Relaxed structures: Ga5P3As2

One point defect at a time was put into Ga5P3As2: Ga vacancy (site 1 of 5); As vacancy (site 1 of 2); As vacancy (site 2 of 2). The perfect cell has 30 atoms. Its lattice was held, and the atoms relaxed.

Ga5P3As2 (Cm), relaxed in PBEsol (VASP):
{"group": "Cm", "cell": {"a": 6.767, "b": 3.907, "c": 16.11, "beta": 98.05}, "sites": [["As", "2a", 0.0511, 0, 0.1532], ["As", "2a", 0.1486, 0.5, 0.9463], ["Ga", "2a", 0.0977, 0.5, 0.7929], ["Ga", "2a", 0.1994, 0, 0.5977], ["Ga", "2a", 0.3006, 0.5, 0.4023], ["Ga", "2a", 0.4024, 0, 0.2073], ["Ga", "2a", 0.4999, 0.5, 0.0002], ["P", "2a", 0.2486, 0, 0.7455], ["P", "2a", 0.3502, 0.5, 0.5501], ["P", "2a", 0.4514, 0, 0.3547]]}

A neutral Ga vacancy (site 1 of 5) in Ga5P3As2 (Cm), 30-atom cell, spin-polarized, relaxed in PBEsol (VASP):
29
Lattice="-5.8602 3.3834 0 5.8602 3.3834 0 -1.9534 -1.1278 -15.9508" pbc="T T T"
As 3.906 2.255 -13.833
As -3.904 2.255 -13.533
As 0.001 2.258 -13.533
Ga -1.951 1.028 -12.684
Ga 2.037 1.176 -12.684
Ga -0.086 4.563 -12.684
P -1.948 1.122 -10.312
P 1.96 1.132 -10.312
P -0.003 4.519 -10.312
Ga 0.003 0.002 -9.532
Ga -1.951 3.384 -9.543
Ga 1.955 3.385 -9.543
P 0.002 0.001 -7.152
P -1.953 3.381 -7.171
P 1.951 3.385 -7.171
Ga -3.901 2.251 -6.386
Ga -0.001 2.263 -6.386
Ga 3.899 2.251 -6.392
P -3.903 2.251 -4.02
P -0.002 2.261 -4.02
P 3.897 2.25 -4.023
Ga -1.945 1.119 -3.228
Ga 1.939 1.12 -3.225
Ga -0.003 4.523 -3.228
As -1.694 0.978 -0.775
As 1.693 0.977 -0.771
As 0 4.811 -0.775
Ga -1.952 3.383 -0.073
Ga 1.954 3.384 -0.073

A neutral As vacancy (site 1 of 2) in Ga5P3As2 (Cm), 30-atom cell, spin-polarized, relaxed in PBEsol (VASP):
29
Lattice="-5.8602 3.3834 0 5.8602 3.3834 0 -1.9534 -1.1278 -15.9508" pbc="T T T"
Ga -3.915 2.241 -15.814
Ga -0.016 2.256 -15.814
As -3.854 2.218 -13.399
As -0.006 2.32 -13.399
Ga -1.863 0.723 -12.76
Ga 2.276 1.314 -12.785
Ga -0.306 4.792 -12.76
P -1.945 1.092 -10.363
P 1.97 1.137 -10.374
P -0.027 4.537 -10.363
Ga 0.003 0.002 -9.564
Ga -1.957 3.382 -9.601
Ga 1.951 3.38 -9.601
P 0.003 0.002 -7.178
P -1.958 3.368 -7.205
P 1.938 3.388 -7.205
Ga 3.895 2.249 -6.445
Ga -3.908 2.25 -6.419
Ga -0.005 2.257 -6.419
P -3.904 2.249 -4.029
P 3.895 2.249 -4.05
P -0.004 2.261 -4.029
Ga -1.946 1.114 -3.274
Ga 1.94 1.12 -3.261
Ga -0.008 4.524 -3.274
As -1.989 1.13 -0.79
As 1.963 1.133 -0.768
As -0.016 4.479 -0.79
Ga 5.841 3.372 -0.036

A neutral As vacancy (site 2 of 2) in Ga5P3As2 (Cm), 30-atom cell, spin-polarized, relaxed in PBEsol (VASP):
29
Lattice="-5.8602 3.3834 0 5.8602 3.3834 0 -1.9534 -1.1278 -15.9508" pbc="T T T"
As -3.901 2.23 -13.58
As 0.003 2.257 -13.594
As 3.887 2.273 -13.58
Ga -1.962 1.123 -12.668
Ga 1.946 1.137 -12.704
Ga 0.005 4.5 -12.704
P -1.951 1.129 -10.291
P -3.912 4.497 -10.318
P -0.015 4.514 -10.318
Ga 1.942 3.377 -9.555
Ga -5.861 3.377 -9.533
Ga -1.959 3.386 -9.533
P 1.944 3.378 -7.163
P -5.857 3.378 -7.146
P -1.957 3.389 -7.146
Ga -3.9 2.244 -6.384
Ga -0.011 2.249 -6.374
Ga 3.9 2.267 -6.384
P -3.929 2.254 -3.993
P 0.004 2.258 -3.977
P -1.966 5.621 -3.993
Ga -1.966 1.121 -3.381
Ga -3.912 4.5 -3.169
Ga -0.012 4.513 -3.169
As -3.861 4.476 -0.743
As -0.007 4.568 -0.743
Ga -0.322 0.281 -0.116
Ga -1.871 2.964 -0.116
Ga 2.292 3.579 -0.141
